Relaxed structures: Pd2Al3

The amount of Ag in Pd2Al3 was varied, by putting it in place of one Pd atom in cells of 70, 45 and 30 atoms. In each cell the atoms and the lattice relaxed.

Pd2Al3 (P-3m1), relaxed in AM05 (VASP):
{"group": "P-3m1", "cell": {"a": 4.197, "c": 5.161}, "sites": [["Al", "1a", 0, 0, 0], ["Al", "2d", "1/3", "2/3", 0.3547], ["Pd", "2d", "1/3", "2/3", 0.8446]]}

Pd2Al3 (P-3m1), relaxed in r2SCAN-L (VASP):
{"group": "P-3m1", "cell": {"a": 4.218, "c": 5.191}, "sites": [["Al", "1a", 0, 0, 0], ["Al", "2d", "1/3", "2/3", 0.3542], ["Pd", "2d", "1/3", "2/3", 0.8418]]}

Ag substituting for Pd in Pd2Al3 (P-3m1), 3.57% Ag, relaxed in r2SCAN (our DFT code):
{"group": "P3", "cell": {"a": 11.148, "c": 10.37}, "sites": [["Ag", "1a", 0, 0, 0.0813], ["Al", "1a", 0, 0, 0.3281], ["Al", "1a", 0, 0, 0.8199], ["Al", "1b", "1/3", "2/3", 0.1772], ["Al", "1b", "1/3", "2/3", 0.677], ["Al", "1c", "2/3", "1/3", 0.0012], ["Al", "1c", "2/3", "1/3", 0.5009], ["Al", "3d", 0.0478, 0.2386, 0.6776], ["Al", "3d", 0.0494, 0.2464, 0.1793], ["Al", "3d", 0.0953, 0.4762, 0.5001], ["Al", "3d", 0.0956, 0.4762, 0.9994], ["Al", "3d", 0.1423, 0.7128, 0.3235], ["Al", "3d", 0.1434, 0.7139, 0.8228], ["Al", "3d", 0.2383, 0.1906, 0.5008], ["Al", "3d", 0.2429, 0.1944, 0.9916], ["Al", "3d", 0.4286, 0.1433, 0.8225], ["Al", "3d", 0.4298, 0.1442, 0.3234], ["Al", "3d", 0.4762, 0.3811, 0.677], ["Al", "3d", 0.4762, 0.381, 0.1771], ["Pd", "1a", 0, 0, 0.5791], ["Pd", "1b", "1/3", "2/3", 0.4216], ["Pd", "1b", "1/3", "2/3", 0.9213], ["Pd", "3d", 0.0473, 0.2364, 0.9229], ["Pd", "3d", 0.0478, 0.2383, 0.4216], ["Pd", "3d", 0.1426, 0.7141, 0.0788], ["Pd", "3d", 0.1429, 0.7143, 0.5791], ["Pd", "3d", 0.4282, 0.1429, 0.0788], ["Pd", "3d", 0.4284, 0.1427, 0.5788], ["Pd", "3d", 0.4763, 0.381, 0.4215], ["Pd", "3d", 0.4784, 0.3829, 0.9209]]}

Ag substituting for Pd in Pd2Al3 (P-3m1), 3.57% Ag, relaxed in PBEsol (our DFT code):
{"group": "P3", "cell": {"a": 11.117, "c": 10.347}, "sites": [["Ag", "1c", "2/3", "1/3", 0.9193], ["Al", "1a", 0, 0, 0.3228], ["Al", "1a", 0, 0, 0.8226], ["Al", "1b", "1/3", "2/3", 0.499], ["Al", "1b", "1/3", "2/3", 0.9986], ["Al", "1c", "2/3", "1/3", 0.1802], ["Al", "1c", "2/3", "1/3", 0.6724], ["Al", "3d", 0.0473, 0.8095, 0.0006], ["Al", "3d", 0.0476, 0.8095, 0.5], ["Al", "3d", 0.0953, 0.6187, 0.1778], ["Al", "3d", 0.0965, 0.6189, 0.6768], ["Al", "3d", 0.1428, 0.4284, 0.3228], ["Al", "3d", 0.1429, 0.4285, 0.8226], ["Al", "3d", 0.2371, 0.0461, 0.6767], ["Al", "3d", 0.2372, 0.0472, 0.1774], ["Al", "3d", 0.4206, 0.284, 0.8206], ["Al", "3d", 0.428, 0.2855, 0.3222], ["Al", "3d", 0.4725, 0.0907, 0.0081], ["Al", "3d", 0.4761, 0.095, 0.4992], ["Pd", "1a", 0, 0, 0.0781], ["Pd", "1a", 0, 0, 0.5778], ["Pd", "1c", "2/3", "1/3", 0.4215], ["Pd", "3d", 0.0949, 0.6186, 0.9218], ["Pd", "3d", 0.095, 0.6191, 0.4218], ["Pd", "3d", 0.143, 0.4286, 0.5779], ["Pd", "3d", 0.1452, 0.4289, 0.0786], ["Pd", "3d", 0.2381, 0.0477, 0.4215], ["Pd", "3d", 0.2382, 0.0473, 0.9218], ["Pd", "3d", 0.4284, 0.2856, 0.5779], ["Pd", "3d", 0.4301, 0.286, 0.0766]]}

Ag substituting for Pd in Pd2Al3 (P-3m1), 3.57% Ag, relaxed in r2SCAN+rVV10 (our DFT code):
{"group": "P3", "cell": {"a": 11.119, "c": 10.352}, "sites": [["Ag", "1b", "1/3", "2/3", 0.081], ["Al", "1a", 0, 0, 0.0013], ["Al", "1a", 0, 0, 0.5009], ["Al", "1b", "1/3", "2/3", 0.3279], ["Al", "1b", "1/3", "2/3", 0.8198], ["Al", "1c", "2/3", "1/3", 0.1773], ["Al", "1c", "2/3", "1/3", 0.6771], ["Al", "3d", 0.0477, 0.2369, 0.3233], ["Al", "3d", 0.048, 0.238, 0.8223], ["Al", "3d", 0.0872, 0.4698, 0.1794], ["Al", "3d", 0.0947, 0.4759, 0.6777], ["Al", "3d", 0.139, 0.7152, 0.9917], ["Al", "3d", 0.1427, 0.7144, 0.5008], ["Al", "3d", 0.2381, 0.1904, 0.1773], ["Al", "3d", 0.2383, 0.1905, 0.6771], ["Al", "3d", 0.4286, 0.1429, 0.5001], ["Al", "3d", 0.4289, 0.1429, 0.9995], ["Al", "3d", 0.4756, 0.3795, 0.3234], ["Al", "3d", 0.4767, 0.3806, 0.8227], ["Pd", "1b", "1/3", "2/3", 0.5789], ["Pd", "1c", "2/3", "1/3", 0.4217], ["Pd", "1c", "2/3", "1/3", 0.9215], ["Pd", "3d", 0.0476, 0.2383, 0.5786], ["Pd", "3d", 0.048, 0.2385, 0.0786], ["Pd", "3d", 0.095, 0.4761, 0.4217], ["Pd", "3d", 0.0969, 0.4776, 0.9231], ["Pd", "3d", 0.2378, 0.1882, 0.9211], ["Pd", "3d", 0.238, 0.1903, 0.4217], ["Pd", "3d", 0.4758, 0.3807, 0.0786], ["Pd", "3d", 0.4762, 0.381, 0.5789]]}

Ag substituting for Pd in Pd2Al3 (P-3m1), 3.57% Ag, relaxed in HSE06 (our DFT code):
{"group": "P3", "cell": {"a": 11.142, "c": 10.374}, "sites": [["Ag", "1a", 0, 0, 0.9194], ["Al", "1a", 0, 0, 0.1807], ["Al", "1a", 0, 0, 0.6718], ["Al", "1b", "1/3", "2/3", 0.3228], ["Al", "1b", "1/3", "2/3", 0.8226], ["Al", "1c", "2/3", "1/3", 0.4989], ["Al", "1c", "2/3", "1/3", 0.9984], ["Al", "3d", 0.0478, 0.8091, 0.3221], ["Al", "3d", 0.0495, 0.8025, 0.8203], ["Al", "3d", 0.0953, 0.6191, 0.5], ["Al", "3d", 0.0956, 0.6194, 0.0007], ["Al", "3d", 0.1423, 0.4297, 0.6767], ["Al", "3d", 0.1435, 0.4296, 0.1775], ["Al", "3d", 0.2383, 0.0477, 0.4991], ["Al", "3d", 0.2433, 0.0486, 0.0093], ["Al", "3d", 0.4287, 0.2854, 0.1778], ["Al", "3d", 0.43, 0.2856, 0.6767], ["Al", "3d", 0.4761, 0.095, 0.3227], ["Al", "3d", 0.4763, 0.0951, 0.8226], ["Pd", "1a", 0, 0, 0.4217], ["Pd", "1b", "1/3", "2/3", 0.0781], ["Pd", "1b", "1/3", "2/3", 0.5777], ["Pd", "3d", 0.0473, 0.8111, 0.0763], ["Pd", "3d", 0.0478, 0.8095, 0.5777], ["Pd", "3d", 0.1425, 0.4285, 0.9219], ["Pd", "3d", 0.1429, 0.4286, 0.4216], ["Pd", "3d", 0.4281, 0.2852, 0.9219], ["Pd", "3d", 0.4284, 0.2858, 0.4218], ["Pd", "3d", 0.4763, 0.0953, 0.5777], ["Pd", "3d", 0.4787, 0.0956, 0.0784]]}

Ag substituting for Pd in Pd2Al3 (P-3m1), 5.56% Ag, relaxed in r2SCAN (our DFT code):
{"group": "R3m", "cell": {"a": 12.682, "c": 15.497}, "sites": [["Ag", "3a", 0, 0, 0.1651], ["Al", "3a", 0, 0, 0.33], ["Al", "3a", 0, 0, 0.6594], ["Al", "3a", 0, 0, 0.9907], ["Al", "9b", 0.1038, 0.5519, 0.8971], ["Al", "9b", 0.1108, 0.5554, 0.5627], ["Al", "9b", 0.1111, 0.2222, 0.5625], ["Al", "9b", 0.22, 0.4401, 0.7725], ["Al", "9b", 0.2221, 0.4442, 0.4451], ["Al", "9b", 0.2221, 0.1111, 0.4443], ["Al", "18c", 0.0005, 0.3335, 0.6602], ["Pd", "3a", 0, 0, 0.4974], ["Pd", "3a", 0, 0, 0.8295], ["Pd", "9b", 0.1103, 0.2206, 0.7253], ["Pd", "9b", 0.1103, 0.2206, 0.0598], ["Pd", "9b", 0.111, 0.5555, 0.059], ["Pd", "18c", 0.0002, 0.3335, 0.8304]]}

Ag substituting for Pd in Pd2Al3 (P-3m1), 5.56% Ag, relaxed in PBEsol (our DFT code):
{"group": "R3m", "cell": {"a": 12.647, "c": 15.46}, "sites": [["Ag", "3a", 0, 0, 0.1646], ["Al", "3a", 0, 0, 0.3296], ["Al", "3a", 0, 0, 0.6593], ["Al", "3a", 0, 0, 0.9906], ["Al", "9b", 0.1041, 0.5521, 0.8972], ["Al", "9b", 0.1107, 0.5554, 0.5628], ["Al", "9b", 0.1111, 0.2222, 0.5626], ["Al", "9b", 0.2202, 0.4403, 0.7728], ["Al", "9b", 0.2221, 0.4442, 0.4451], ["Al", "9b", 0.2221, 0.1111, 0.4443], ["Al", "18c", 0.0005, 0.3335, 0.66], ["Pd", "3a", 0, 0, 0.4969], ["Pd", "3a", 0, 0, 0.8291], ["Pd", "9b", 0.1103, 0.2205, 0.7257], ["Pd", "9b", 0.1104, 0.2208, 0.0602], ["Pd", "9b", 0.111, 0.5555, 0.0594], ["Pd", "18c", 0.0002, 0.3335, 0.83]]}

Ag substituting for Pd in Pd2Al3 (P-3m1), 5.56% Ag, relaxed in r2SCAN+rVV10 (our DFT code):
{"group": "R3m", "cell": {"a": 12.649, "c": 15.472}, "sites": [["Ag", "3a", 0, 0, 0.1649], ["Al", "3a", 0, 0, 0.3298], ["Al", "3a", 0, 0, 0.6593], ["Al", "3a", 0, 0, 0.9907], ["Al", "9b", 0.104, 0.552, 0.8972], ["Al", "9b", 0.1107, 0.5554, 0.5627], ["Al", "9b", 0.1111, 0.2222, 0.5626], ["Al", "9b", 0.2201, 0.4402, 0.7726], ["Al", "9b", 0.2221, 0.4442, 0.4451], ["Al", "9b", 0.2221, 0.1111, 0.4443], ["Al", "18c", 0.0005, 0.3335, 0.6601], ["Pd", "3a", 0, 0, 0.4973], ["Pd", "3a", 0, 0, 0.8294], ["Pd", "9b", 0.1103, 0.2206, 0.7254], ["Pd", "9b", 0.1103, 0.2207, 0.0599], ["Pd", "9b", 0.111, 0.5555, 0.0591], ["Pd", "18c", 0.0002, 0.3335, 0.8303]]}

Ag substituting for Pd in Pd2Al3 (P-3m1), 5.56% Ag, relaxed in HSE06 (our DFT code):
{"group": "R3m", "cell": {"a": 12.683, "c": 15.489}, "sites": [["Ag", "3a", 0, 0, 0.1645], ["Al", "3a", 0, 0, 0.33], ["Al", "3a", 0, 0, 0.6593], ["Al", "3a", 0, 0, 0.9903], ["Al", "9b", 0.1034, 0.5517, 0.8974], ["Al", "9b", 0.1107, 0.5553, 0.5628], ["Al", "9b", 0.1111, 0.2222, 0.5627], ["Al", "9b", 0.2199, 0.4398, 0.7721], ["Al", "9b", 0.2221, 0.4441, 0.4452], ["Al", "9b", 0.2221, 0.111, 0.4442], ["Al", "18c", 0.0005, 0.3335, 0.6601], ["Pd", "3a", 0, 0, 0.4969], ["Pd", "3a", 0, 0, 0.8289], ["Pd", "9b", 0.1102, 0.2205, 0.7258], ["Pd", "9b", 0.1103, 0.2206, 0.0604], ["Pd", "9b", 0.111, 0.5555, 0.0596], ["Pd", "18c", 0.0003, 0.3336, 0.8299]]}

Ag substituting for Pd in Pd2Al3 (P-3m1), 8.33% Ag, relaxed in r2SCAN (our DFT code):
{"group": "P31m", "cell": {"a": 7.308, "c": 10.388}, "sites": [["Ag", "1a", 0, 0, 0.0815], ["Al", "1a", 0, 0, 0.328], ["Al", "1a", 0, 0, 0.819], ["Al", "2b", "1/3", "2/3", 0.3248], ["Al", "2b", "1/3", "2/3", 0.8226], ["Al", "3c", 0, 0.3336, 0.501], ["Al", "3c", 0, 0.3398, 0.9912], ["Al", "3c", 0, 0.6553, 0.1794], ["Al", "3c", 0, 0.6664, 0.6775], ["Pd", "1a", 0, 0, 0.5786], ["Pd", "2b", "1/3", "2/3", 0.0791], ["Pd", "2b", "1/3", "2/3", 0.5797], ["Pd", "3c", 0, 0.6664, 0.4219], ["Pd", "3c", 0, 0.6714, 0.9224]]}

Ag substituting for Pd in Pd2Al3 (P-3m1), 8.33% Ag, relaxed in PBEsol (our DFT code):
{"group": "P31m", "cell": {"a": 7.288, "c": 10.362}, "sites": [["Ag", "1a", 0, 0, 0.0809], ["Al", "1a", 0, 0, 0.3274], ["Al", "1a", 0, 0, 0.8188], ["Al", "2b", "1/3", "2/3", 0.3245], ["Al", "2b", "1/3", "2/3", 0.8224], ["Al", "3c", 0, 0.3336, 0.501], ["Al", "3c", 0, 0.3396, 0.9917], ["Al", "3c", 0, 0.6557, 0.1795], ["Al", "3c", 0, 0.6664, 0.6777], ["Pd", "1a", 0, 0, 0.5779], ["Pd", "2b", "1/3", "2/3", 0.0784], ["Pd", "2b", "1/3", "2/3", 0.5791], ["Pd", "3c", 0, 0.6664, 0.4225], ["Pd", "3c", 0, 0.6713, 0.9229]]}

Ag substituting for Pd in Pd2Al3 (P-3m1), 8.33% Ag, relaxed in AM05 (VASP):
{"group": "P31m", "cell": {"a": 7.283, "c": 10.36}, "sites": [["Ag", "1a", 0, 0, 0.9195], ["Al", "1a", 0, 0, 0.1812], ["Al", "1a", 0, 0, 0.6727], ["Al", "2b", "1/3", "2/3", 0.1777], ["Al", "2b", "1/3", "2/3", 0.6755], ["Al", "3c", 0, 0.3336, 0.3222], ["Al", "3c", 0, 0.3441, 0.8204], ["Al", "3c", 0, 0.6605, 0.0083], ["Al", "3c", 0, 0.6664, 0.4989], ["Pd", "1a", 0, 0, 0.4223], ["Pd", "2b", "1/3", "2/3", 0.4212], ["Pd", "2b", "1/3", "2/3", 0.9219], ["Pd", "3c", 0, 0.3288, 0.0768], ["Pd", "3c", 0, 0.3335, 0.5772]]}

Ag substituting for Pd in Pd2Al3 (P-3m1), 8.33% Ag, relaxed in r2SCAN-L (VASP):
{"group": "P31m", "cell": {"a": 7.318, "c": 10.425}, "sites": [["Ag", "1a", 0, 0, 0.0821], ["Al", "1a", 0, 0, 0.3273], ["Al", "1a", 0, 0, 0.8184], ["Al", "2b", "1/3", "2/3", 0.3243], ["Al", "2b", "1/3", "2/3", 0.8226], ["Al", "3c", 0, 0.3336, 0.5023], ["Al", "3c", 0, 0.3402, 0.9906], ["Al", "3c", 0, 0.655, 0.1795], ["Al", "3c", 0, 0.6664, 0.6777], ["Pd", "1a", 0, 0, 0.5787], ["Pd", "2b", "1/3", "2/3", 0.0795], ["Pd", "2b", "1/3", "2/3", 0.5804], ["Pd", "3c", 0, 0.6662, 0.4214], ["Pd", "3c", 0, 0.6719, 0.9218]]}

Ag substituting for Pd in Pd2Al3 (P-3m1), 8.33% Ag, relaxed in r2SCAN+rVV10 (our DFT code):
{"group": "P31m", "cell": {"a": 7.288, "c": 10.372}, "sites": [["Ag", "1a", 0, 0, 0.0812], ["Al", "1a", 0, 0, 0.3277], ["Al", "1a", 0, 0, 0.819], ["Al", "2b", "1/3", "2/3", 0.3247], ["Al", "2b", "1/3", "2/3", 0.8225], ["Al", "3c", 0, 0.3336, 0.5011], ["Al", "3c", 0, 0.3397, 0.9914], ["Al", "3c", 0, 0.6556, 0.1795], ["Al", "3c", 0, 0.6664, 0.6776], ["Pd", "1a", 0, 0, 0.5784], ["Pd", "2b", "1/3", "2/3", 0.0789], ["Pd", "2b", "1/3", "2/3", 0.5795], ["Pd", "3c", 0, 0.6664, 0.4221], ["Pd", "3c", 0, 0.6713, 0.9226]]}

Ag substituting for Pd in Pd2Al3 (P-3m1), 8.33% Ag, relaxed in HSE06 (our DFT code):
{"group": "P31m", "cell": {"a": 7.307, "c": 10.39}, "sites": [["Ag", "1a", 0, 0, 0.9191], ["Al", "1a", 0, 0, 0.1816], ["Al", "1a", 0, 0, 0.672], ["Al", "2b", "1/3", "2/3", 0.1777], ["Al", "2b", "1/3", "2/3", 0.6752], ["Al", "3c", 0, 0.3336, 0.4989], ["Al", "3c", 0, 0.3404, 0.0097], ["Al", "3c", 0, 0.6546, 0.8201], ["Al", "3c", 0, 0.6664, 0.3221], ["Pd", "1a", 0, 0, 0.4222], ["Pd", "2b", "1/3", "2/3", 0.4208], ["Pd", "2b", "1/3", "2/3", 0.9217], ["Pd", "3c", 0, 0.6663, 0.5772], ["Pd", "3c", 0, 0.6717, 0.0768]]}
